Relaxed structures: BPO4

In BPO4, every B atom was replaced by Al or Ga. Each began in the structure of BPO4, and the atoms and the lattice relaxed within its symmetry.

AlPO4 (I-4), relaxed in PBE+D3(BJ) (CP2K):
{"group": "I-4", "cell": {"a": 4.894, "c": 7.386}, "sites": [["Al", "2d", 0, 0.5, 0.75], ["O", "8g", 0.1223, 0.7705, 0.8819], ["P", "2a", 0, 0, 0]]}

GaPO4 (I-4), relaxed in PBE+D3(BJ) (CP2K):
{"group": "I-4", "cell": {"a": 4.844, "c": 7.474}, "sites": [["Ga", "2d", 0, 0.5, 0.75], ["O", "8g", 0.1526, 0.7815, 0.8851], ["P", "2a", 0, 0, 0]]}
